Crystal record: Ga4AlN2As3 (Imm2)

Ga4AlN2As3 was modelled from Ga4AlP2As3 (Imm2; itself made from GaAs by substitution) by replacing P by N.

VASP relaxed the cell in r2SCAN, with PBE PAW potentials (N, Al, Ga_d, As), a 520 eV cutoff, Gaussian smearing of 0.02 eV. That geometry also served for G0W0@HSE06 (VASP). A copy was also relaxed with PBEsol (VASP).

Computing times, on virtual CPUs of a shared Intel Xeon server
Method | k-points | One run
r2SCAN (VASP) | 6×6×6 | 5.3 min on 2 CPUs
PBEsol (VASP) | 6×6×6 | 3.7 min on 1 CPU
r2SCAN+rVV10 (VASP) | 6×6×6 | 7.9 min on 2 CPUs
Hartree-Fock (VASP) | 3×3×3 | 5 min on 12 CPUs
HSE06 (VASP) | 3×3×3 | 3.3 min on 12 CPUs
G0W0@HSE06 (VASP) | 3×3×3 | 29 min on 16 CPUs
evGW0@r2SCAN (VASP) | 3×3×3 | 16 min on 16 CPUs
One run is the wall time to compute the 10-atom cell from scratch, at fixed geometry with those k-points, plus any analysis of its bands, orbitals and charges, which differs between methods.

The G0W0@HSE06 gap is rough, as its basis and k-mesh aren't fully converged.

data_Ga4AlN2As3
_symmetry_space_group_name_H-M 'Imm2'
_symmetry_Int_Tables_number 44
_cell_length_a 3.699
_cell_length_b 3.725
_cell_length_c 25.119
_cell_angle_alpha 90
_cell_angle_beta 90
_cell_angle_gamma 90
loop_
_atom_site_label
_atom_site_fract_x
_atom_site_fract_y
_atom_site_fract_z
Al1 0 0 0.1701
N1 0.5 0 0.1369
N2 0 0.5 0.0676
Ga1 0 0 0.028
Ga2 0 0 0.4088
Ga3 0 0 0.7893
Ga4 0 0 0.6019
As1 0.5 0 0.3491
As2 0 0.5 0.2301
As3 0 0.5 0.4683

Band gap (eV): r2SCAN gives 0.59, G0W0@HSE06 gives 1.42, PBEsol gives 0.17
Formation energy (eV/atom): r2SCAN gives −0.386, PBEsol gives −0.283
Volume per atom (Å³): r2SCAN gives 17.31, PBEsol gives 17.25
Bulk modulus (GPa): r2SCAN gives 105, PBEsol gives 100

In r2SCAN the gap is direct; the valence edge is mainly As p. The self-consistent evGW0@r2SCAN in the program VASP gives a band gap of 1.27 eV. Hartree-Fock typically makes a semiconductor's gap 5.9 eV too wide. Hartree-Fock in the program VASP disagrees on the band gap, giving 7.18 eV.

At 0 K, PBEsol finds no imaginary vibration at the zone centre.